Relaxed structures: Ga3AlAs4

In Ga3AlAs4, one Al atom in 6 (site 2 of 2) was replaced by Si or Pb. All runs used one cell of 48 atoms, in which the atoms and the lattice relaxed.

Si substituting for Al (site 2 of 2) in Ga3AlAs4 (R3m), 1 in 6, relaxed in r2SCAN:
48
Lattice="-6.0246 3.4783 0.0034 0.0065 6.9679 0.0017 2.0194 -1.1659 -26.0722" pbc="T T T"
As -4.006 2.316 -23.635
As 0.01 2.315 -23.637
As -1.999 5.802 -23.635
Ga -1.999 1.154 -22.824
Ga -4.005 4.636 -22.822
Ga 0.014 4.64 -22.831
As -2.001 1.156 -20.37
As -4.007 4.637 -20.368
As 0.012 4.641 -20.375
Ga -1.996 3.478 -19.565
Ga -4.003 6.959 -19.563
Ga 0.015 6.961 -19.565
As -2 3.48 -17.106
As -4.006 6.96 -17.105
As 0.011 6.964 -17.106
Ga -4.009 2.314 -16.304
Ga 0.01 2.318 -16.306
Ga -1.996 5.8 -16.296
As -4.01 2.315 -13.835
As 0.008 2.319 -13.837
As -1.998 5.801 -13.822
Al -2 1.16 -13.036
Al -4.011 4.635 -13.034
Al 0.016 4.638 -13.036
As -2.004 1.17 -10.566
As -4.021 4.632 -10.564
As 0.021 4.635 -10.565
Ga -1.998 3.499 -9.777
Ga -3.986 6.949 -9.775
Ga -0.004 6.953 -9.777
As -2.002 3.526 -7.293
As -3.971 6.941 -7.292
As -0.03 6.943 -7.293
Al -4.012 2.317 -6.485
Al 0.006 2.32 -6.486
Si -2.001 5.803 -6.516
As -4.016 2.319 -4.059
As 0.003 2.322 -4.06
As -2.005 5.805 -4.125
Ga -2.005 1.169 -3.267
Ga -4.021 4.634 -3.265
Ga 0.016 4.639 -3.27
As -4.006 4.649 -0.821
As -0.008 4.652 -0.825
As -2.004 8.117 -0.821
Ga -6.019 3.481 -0.012
Ga -2.006 3.476 -0.014
Ga -4.018 6.968 -0.012

Si substituting for Al (site 2 of 2) in Ga3AlAs4 (R3m), 1 in 6, relaxed in PBEsol (doubtful: it relaxed to a cell whose proportions differ from the given one's by over 8%):
48
Lattice="-6.0191 3.4751 0.0037 0.0068 6.962 0.0018 2.0186 -1.1654 -26.0219" pbc="T T T"
As -4.001 2.313 -23.586
As 0.011 2.312 -23.588
As -1.997 5.797 -23.585
Ga -1.995 1.152 -22.777
Ga -4 4.631 -22.776
Ga 0.016 4.635 -22.787
As -1.998 1.154 -20.328
As -4.003 4.632 -20.326
As 0.014 4.636 -20.335
Ga -1.992 3.475 -19.529
Ga -3.997 6.952 -19.527
Ga 0.016 6.954 -19.529
As -1.997 3.477 -17.074
As -4.001 6.954 -17.073
As 0.012 6.957 -17.074
Ga -4.004 2.312 -16.281
Ga 0.011 2.315 -16.282
Ga -1.993 5.795 -16.269
As -4.006 2.313 -13.816
As 0.009 2.317 -13.817
As -1.995 5.796 -13.798
Al -1.998 1.16 -13.015
Al -4.007 4.63 -13.013
Al 0.018 4.634 -13.015
As -2.002 1.172 -10.545
As -4.02 4.627 -10.543
As 0.024 4.63 -10.545
Ga -1.996 3.499 -9.762
Ga -3.979 6.941 -9.76
Ga -0.007 6.945 -9.762
As -2.001 3.531 -7.282
As -3.961 6.931 -7.28
As -0.036 6.933 -7.282
Al -4.008 2.315 -6.469
Al 0.006 2.318 -6.471
Si -1.999 5.798 -6.494
As -2.003 5.8 -4.107
As -4.012 2.316 -4.043
As 0.003 2.32 -4.045
Ga -2.002 1.167 -3.258
Ga -4.016 4.63 -3.257
Ga 0.016 4.635 -3.261
As -4.001 4.645 -0.815
As -0.009 4.649 -0.819
As -2.002 8.108 -0.815
Ga -6.012 3.479 -0.01
Ga -2.004 3.471 -0.012
Ga -4.015 6.962 -0.009

Pb substituting for Al (site 2 of 2) in Ga3AlAs4 (R3m), 1 in 6, spin-polarized, relaxed in r2SCAN:
48
Lattice="-6.0519 3.4941 0.0008 0.0005 6.9889 0.0004 2.02 -1.1663 -26.3606" pbc="T T T"
Ga 0.003 2.337 -26.299
Ga -2.007 5.818 -26.299
Ga 2.013 5.818 -26.299
As 0.002 2.334 -23.844
As -2.01 5.82 -23.844
As -4.037 9.314 -23.843
Ga -2.015 1.163 -23.04
Ga -4.032 4.658 -23.04
Ga 0.002 4.658 -23.026
As -4.031 4.659 -20.582
As 0.001 4.659 -20.573
As -2.015 8.151 -20.582
Ga 0.004 0.001 -19.772
Ga -2.016 3.49 -19.772
Ga -4.033 6.988 -19.772
As 0.005 0.001 -17.316
As -2.016 3.489 -17.316
As -4.034 6.989 -17.315
Ga -4.033 2.328 -16.501
Ga 0.003 2.329 -16.502
Ga -2.014 5.822 -16.522
As -2.015 5.823 -14.064
As -4.033 2.328 -14.033
As 0.002 2.329 -14.033
Al -4.022 4.664 -13.246
Al -0.009 4.664 -13.246
Al -2.015 8.141 -13.246
As -4.009 4.672 -10.78
As -0.022 4.672 -10.78
As -2.015 8.125 -10.78
Ga 0.034 0.018 -9.97
Ga -2.016 3.455 -9.97
Ga -4.065 7.006 -9.969
As 0.229 0.131 -7.524
As -2.016 3.231 -7.524
As -4.262 7.12 -7.523
Al -4.033 2.329 -6.569
Al 0.001 2.329 -6.569
Pb -2.016 5.824 -6.621
As -4.035 2.329 -4.086
As 0 2.33 -4.087
As -2.018 5.824 -3.866
Ga -2.017 1.197 -3.201
Ga -4.062 4.643 -3.201
Ga 0.028 4.644 -3.202
As -2.018 1.181 -0.748
As -4.049 4.651 -0.747
As 0.014 4.652 -0.748

Pb substituting for Al (site 2 of 2) in Ga3AlAs4 (R3m), 1 in 6, spin-polarized, relaxed in PBEsol (doubtful: it relaxed to a cell whose proportions differ from the given one's by over 8%):
48
Lattice="-6.044 3.4895 0.0017 0.0006 6.9801 0.0008 2.0202 -1.1664 -26.3233" pbc="T T T"
Ga 0.006 2.333 -26.262
Ga -2.001 5.809 -26.263
Ga 2.013 5.809 -26.262
As 0.005 2.33 -23.811
As -2.005 5.811 -23.811
As -4.029 9.301 -23.809
Ga -2.01 1.16 -23.01
Ga -4.024 4.65 -23.009
Ga 0.005 4.651 -22.994
As -4.024 4.652 -20.554
As -2.01 8.139 -20.554
As 0.003 4.652 -20.544
Ga 0.007 0.001 -19.747
Ga -2.012 3.484 -19.746
Ga -4.025 6.978 -19.745
As 0.007 0.001 -17.294
As -2.011 3.483 -17.293
As -4.027 6.979 -17.292
Ga -4.025 2.324 -16.48
Ga 0.004 2.325 -16.481
Ga -2.01 5.814 -16.503
As -4.027 2.325 -14.015
As 0.003 2.325 -14.016
As -2.011 5.815 -14.048
Al -4.016 4.657 -13.227
Al -0.007 4.658 -13.227
Al -2.011 8.129 -13.227
As -4.005 4.664 -10.761
As -0.018 4.664 -10.761
As -2.012 8.117 -10.761
Ga 0.032 0.015 -9.96
Ga -2.012 3.455 -9.959
Ga -4.055 6.995 -9.958
As 0.215 0.121 -7.514
As -2.012 3.243 -7.513
As -4.244 7.104 -7.512
Al -4.027 2.326 -6.551
Al 0.002 2.324 -6.552
Pb -2.015 5.817 -6.593
As -4.029 2.326 -4.075
As 0.001 2.326 -4.075
As -2.015 5.817 -3.85
Ga -2.013 1.198 -3.195
Ga -4.059 4.635 -3.195
Ga 0.031 4.636 -3.197
As -2.015 1.179 -0.746
As -4.043 4.645 -0.745
As 0.013 4.646 -0.747
